Relaxed structures: TaMo2S5Se

Sheets with different numbers of layers were taken from layered TaMo2S5Se, stacked as in the bulk. Each sheet stands free in vacuum, and its atoms and in-plane lattice relaxed.

A sheet of TaMo2S5Se (Cm), 1 layer, relaxed in PBE+D3(BJ) (VASP):
9
Lattice="3.2446 0 0 -1.6223 8.4138 0 0 0 16.2893" pbc="T T F"
Se 0 3.737 6.485
S 1.622 0.944 6.656
S 1.622 6.527 6.676
Ta 0 0.024 8.234
Mo 1.622 2.811 8.195
Mo 0 5.594 8.205
S 0 3.734 9.706
S 1.622 0.98 9.79
S 1.622 6.5 9.759

A sheet of TaMo2S5Se (Cm), 2 layers, relaxed in PBE+D3(BJ) (VASP):
18
Lattice="3.2385 0 0 -1.6193 8.4026 0 0 0 22.2162" pbc="T T F"
Se 0 3.731 6.471
S 1.619 0.943 6.626
S 1.619 6.515 6.658
Ta 0 0.023 8.213
Mo 1.619 2.801 8.181
Mo 0 5.584 8.199
S 0 3.722 9.685
S 1.619 6.501 9.739
S 1.619 0.97 9.769
Se 1.619 4.633 12.438
S 0 1.854 12.603
S 0 7.433 12.616
Mo 0 3.714 14.142
Mo 1.619 6.494 14.14
Ta 1.619 0.931 14.177
S 0 1.885 15.741
S 1.619 4.641 15.656
S 0 7.397 15.7
